Relaxed structures: SiSe2

A uniaxial stress strained SiSe2 along [010]. Positive strain is tensile. The atoms and the rest of the lattice relaxed, so that the only stress is the imposed one.

SiSe2 (P21/c), relaxed in HSE06 (VASP):
{"group": "P2_1/c", "cell": {"a": 7.875, "b": 8.003, "c": 15.825, "beta": 101.76}, "sites": [["Se", "4e", 0.0866, 0.1245, 0.9219], ["Se", "4e", 0.0892, 0.6114, 0.9053], ["Se", "4e", 0.2232, 0.6242, 0.2318], ["Se", "4e", 0.2581, 0.1403, 0.2492], ["Se", "4e", 0.4056, 0.1334, 0.5832], ["Se", "4e", 0.4161, 0.6174, 0.5741], ["Si", "4e", 0.0601, 0.1412, 0.3371], ["Si", "4e", 0.1938, 0.1284, 0.6639], ["Si", "4e", 0.3646, 0.1294, 0.0007]]}

SiSe2 (P21/c), relaxed in PBEsol (GPAW):
{"group": "P2_1/c", "cell": {"a": 7.776, "b": 8.03, "c": 15.028, "beta": 103.19}, "sites": [["Se", "4e", 0.0741, 0.1252, 0.9231], ["Se", "4e", 0.0883, 0.6154, 0.9103], ["Se", "4e", 0.2321, 0.6213, 0.2425], ["Se", "4e", 0.2692, 0.1343, 0.2518], ["Se", "4e", 0.4174, 0.1249, 0.5817], ["Se", "4e", 0.4244, 0.6105, 0.5849], ["Si", "4e", 0.0567, 0.1368, 0.3364], ["Si", "4e", 0.2028, 0.1278, 0.6656], ["Si", "4e", 0.3651, 0.1304, 0.0005]]}

SiSe2 (P21/c), -1% uniaxial strain along [010], relaxed in HSE06 (VASP):
{"group": "P2_1/c", "cell": {"a": 7.898, "b": 7.923, "c": 15.888, "beta": 101.68}, "sites": [["Se", "4e", 0.0879, 0.1227, 0.9219], ["Se", "4e", 0.088, 0.6133, 0.9053], ["Se", "4e", 0.2213, 0.6261, 0.2316], ["Se", "4e", 0.2585, 0.1387, 0.2494], ["Se", "4e", 0.4047, 0.1318, 0.5833], ["Se", "4e", 0.4169, 0.6193, 0.574], ["Si", "4e", 0.061, 0.1413, 0.337], ["Si", "4e", 0.1937, 0.1287, 0.6639], ["Si", "4e", 0.3645, 0.1295, 0.0007]]}

SiSe2 (P21/c), -1% uniaxial strain along [010], relaxed in PBEsol (GPAW):
{"group": "P2_1/c", "cell": {"a": 7.795, "b": 7.949, "c": 15.116, "beta": 103.07}, "sites": [["Se", "4e", 0.0754, 0.1232, 0.9229], ["Se", "4e", 0.0874, 0.6168, 0.9102], ["Se", "4e", 0.2305, 0.6232, 0.2421], ["Se", "4e", 0.2693, 0.1326, 0.2517], ["Se", "4e", 0.4162, 0.123, 0.5817], ["Se", "4e", 0.4248, 0.6123, 0.5845], ["Si", "4e", 0.0575, 0.1371, 0.3362], ["Si", "4e", 0.2026, 0.1279, 0.6654], ["Si", "4e", 0.3649, 0.1305, 0.0003]]}

SiSe2 (P21/c), -1% uniaxial strain along [010], relaxed in r2SCAN (VASP):
{"group": "P2_1/c", "cell": {"a": 7.862, "b": 7.92, "c": 15.762, "beta": 102.27}, "sites": [["Se", "4e", 0.0843, 0.1231, 0.9216], ["Se", "4e", 0.0874, 0.6148, 0.9065], ["Se", "4e", 0.2256, 0.6249, 0.2348], ["Se", "4e", 0.261, 0.1355, 0.2501], ["Se", "4e", 0.4091, 0.13, 0.5836], ["Se", "4e", 0.4182, 0.6186, 0.576], ["Si", "4e", 0.0593, 0.1395, 0.3364], ["Si", "4e", 0.1975, 0.1291, 0.6646], ["Si", "4e", 0.3648, 0.1298, 0.0006]]}

SiSe2 (P21/c), -2% uniaxial strain along [010], relaxed in HSE06 (VASP):
{"group": "P2_1/c", "cell": {"a": 7.929, "b": 7.843, "c": 15.99, "beta": 101.52}, "sites": [["Se", "4e", 0.0875, 0.6146, 0.905], ["Se", "4e", 0.09, 0.1204, 0.9217], ["Se", "4e", 0.2189, 0.6286, 0.231], ["Se", "4e", 0.2585, 0.1377, 0.2493], ["Se", "4e", 0.4028, 0.1303, 0.5833], ["Se", "4e", 0.4169, 0.622, 0.5731], ["Si", "4e", 0.0622, 0.1421, 0.3369], ["Si", "4e", 0.1928, 0.1286, 0.6637], ["Si", "4e", 0.3644, 0.1295, 0.0006]]}

SiSe2 (P21/c), -2% uniaxial strain along [010], relaxed in PBEsol (GPAW):
{"group": "P2_1/c", "cell": {"a": 7.811, "b": 7.869, "c": 15.207, "beta": 102.96}, "sites": [["Se", "4e", 0.0768, 0.1211, 0.9227], ["Se", "4e", 0.0867, 0.6182, 0.9101], ["Se", "4e", 0.2288, 0.625, 0.2418], ["Se", "4e", 0.2693, 0.1308, 0.2515], ["Se", "4e", 0.415, 0.1211, 0.5816], ["Se", "4e", 0.4252, 0.6141, 0.5842], ["Si", "4e", 0.0584, 0.1375, 0.3359], ["Si", "4e", 0.2024, 0.128, 0.6652], ["Si", "4e", 0.3647, 0.1306, 0.0002]]}

SiSe2 (P21/c), -2% uniaxial strain along [010], relaxed in r2SCAN (VASP):
{"group": "P2_1/c", "cell": {"a": 7.879, "b": 7.84, "c": 15.855, "beta": 102.11}, "sites": [["Se", "4e", 0.0857, 0.1212, 0.9216], ["Se", "4e", 0.0867, 0.6164, 0.9063], ["Se", "4e", 0.2236, 0.6271, 0.2343], ["Se", "4e", 0.2615, 0.1342, 0.2501], ["Se", "4e", 0.408, 0.1283, 0.5836], ["Se", "4e", 0.4183, 0.6207, 0.5755], ["Si", "4e", 0.0603, 0.14, 0.3363], ["Si", "4e", 0.1971, 0.1292, 0.6645], ["Si", "4e", 0.3647, 0.1299, 0.0006]]}

SiSe2 (P21/c), -3% uniaxial strain along [010], relaxed in HSE06 (VASP):
{"group": "P2_1/c", "cell": {"a": 7.957, "b": 7.763, "c": 16.067, "beta": 101.42}, "sites": [["Se", "4e", 0.0867, 0.6163, 0.905], ["Se", "4e", 0.0917, 0.1182, 0.9217], ["Se", "4e", 0.2168, 0.6309, 0.2305], ["Se", "4e", 0.2586, 0.1363, 0.2495], ["Se", "4e", 0.4014, 0.1288, 0.5834], ["Se", "4e", 0.4175, 0.6244, 0.5727], ["Si", "4e", 0.0632, 0.1426, 0.3369], ["Si", "4e", 0.1923, 0.1288, 0.6636], ["Si", "4e", 0.3642, 0.1294, 0.0006]]}

SiSe2 (P21/c), -3% uniaxial strain along [010], relaxed in PBEsol (GPAW):
{"group": "P2_1/c", "cell": {"a": 7.83, "b": 7.788, "c": 15.296, "beta": 102.8}, "sites": [["Se", "4e", 0.0783, 0.1191, 0.9226], ["Se", "4e", 0.0858, 0.6198, 0.9101], ["Se", "4e", 0.2269, 0.6271, 0.2412], ["Se", "4e", 0.2694, 0.1292, 0.2514], ["Se", "4e", 0.4138, 0.1192, 0.5815], ["Se", "4e", 0.4256, 0.6159, 0.5838], ["Si", "4e", 0.0593, 0.1379, 0.3358], ["Si", "4e", 0.202, 0.1281, 0.665], ["Si", "4e", 0.3646, 0.1307, 0.0001]]}

SiSe2 (P21/c), -3% uniaxial strain along [010], relaxed in r2SCAN (VASP):
{"group": "P2_1/c", "cell": {"a": 7.899, "b": 7.76, "c": 15.942, "beta": 102.02}, "sites": [["Se", "4e", 0.086, 0.618, 0.9064], ["Se", "4e", 0.0871, 0.1191, 0.9215], ["Se", "4e", 0.2219, 0.6291, 0.2339], ["Se", "4e", 0.2617, 0.1327, 0.2503], ["Se", "4e", 0.4069, 0.127, 0.5838], ["Se", "4e", 0.4187, 0.623, 0.575], ["Si", "4e", 0.0612, 0.1404, 0.3363], ["Si", "4e", 0.1967, 0.1294, 0.6644], ["Si", "4e", 0.3645, 0.1299, 0.0005]]}

SiSe2 (P21/c), -3% uniaxial strain along [010], other dimensions held, relaxed in HSE06 (VASP):
{"group": "P2_1/c", "cell": {"a": 7.874, "b": 7.763, "c": 15.825, "beta": 101.77}, "sites": [["Se", "4e", 0.0859, 0.6172, 0.9062], ["Se", "4e", 0.0874, 0.1198, 0.9218], ["Se", "4e", 0.2206, 0.6287, 0.2337], ["Se", "4e", 0.2621, 0.134, 0.25], ["Se", "4e", 0.4064, 0.1266, 0.583], ["Se", "4e", 0.4186, 0.6211, 0.5756], ["Si", "4e", 0.0617, 0.1407, 0.3363], ["Si", "4e", 0.1962, 0.1291, 0.6641], ["Si", "4e", 0.3645, 0.1302, 0.0004]]}

SiSe2 (P21/c), -3% uniaxial strain along [010], other dimensions held, relaxed in PBEsol (GPAW):
{"group": "P2_1/c", "cell": {"a": 7.776, "b": 7.788, "c": 15.03, "beta": 103.19}, "sites": [["Se", "4e", 0.0748, 0.1197, 0.9226], ["Se", "4e", 0.0856, 0.6206, 0.9114], ["Se", "4e", 0.2301, 0.6256, 0.2442], ["Se", "4e", 0.2721, 0.1273, 0.2519], ["Se", "4e", 0.4173, 0.1176, 0.5811], ["Se", "4e", 0.4267, 0.6141, 0.5862], ["Si", "4e", 0.0581, 0.1365, 0.3354], ["Si", "4e", 0.2048, 0.1283, 0.6655], ["Si", "4e", 0.3646, 0.131, 0]]}

SiSe2 (P21/c), -3% uniaxial strain along [010], other dimensions held, relaxed in r2SCAN (VASP):
{"group": "P2_1/c", "cell": {"a": 7.843, "b": 7.76, "c": 15.675, "beta": 102.38}, "sites": [["Se", "4e", 0.0838, 0.1199, 0.9214], ["Se", "4e", 0.0853, 0.6186, 0.9077], ["Se", "4e", 0.2251, 0.6272, 0.2368], ["Se", "4e", 0.264, 0.1305, 0.2505], ["Se", "4e", 0.4107, 0.1248, 0.5833], ["Se", "4e", 0.4203, 0.6203, 0.5778], ["Si", "4e", 0.0598, 0.1388, 0.3358], ["Si", "4e", 0.1997, 0.1296, 0.6647], ["Si", "4e", 0.3648, 0.1304, 0.0003]]}
